Relaxed structures: GeSiO4

In GeSiO4, a fraction x of the Si atoms was replaced by Sn. Every composition used one cell of 12 atoms with 2 of these sites, and the atoms and the lattice relaxed.

Ge2SnSiO8 (P1), relaxed in PBEsol (VASP):
12
Lattice="-2.5747 -4.5359 -0.0774 2.5995 -4.55 -0.055 0.0378 0.0013 8.7581" pbc="T T T"
O -1.205 -6.42 0.439
Ge 0.065 -3.055 0.412
O -0.685 -3.153 1.985
Sn -0.033 -3.043 3.815
O -1.3 -6.161 3.94
O 0.786 -4.679 4.481
O 0.991 -7.301 4.844
Si -0.017 -6.029 4.943
O -0.583 -5.938 6.477
O -1.176 -2.671 8.031
Ge 0.125 -6.046 8.069
O 0.853 -4.546 8.62

GeSnO4 (C2), relaxed in PBEsol (VASP):
{"group": "C2", "cell": {"a": 9.133, "b": 5.311, "c": 9.207, "beta": 91.44}, "sites": [["Ge", "4c", 0.1657, 0.488, 0.9441], ["O", "2a", 0, 0.6204, 0], ["O", "2b", 0, 0.7053, 0.5], ["O", "4c", 0.157, 0.3548, 0.7704], ["O", "4c", 0.1687, 0.2416, 0.4332], ["O", "4c", 0.2113, 0.2426, 0.0648], ["Sn", "4c", 0.1666, 0.5101, 0.5786]]}
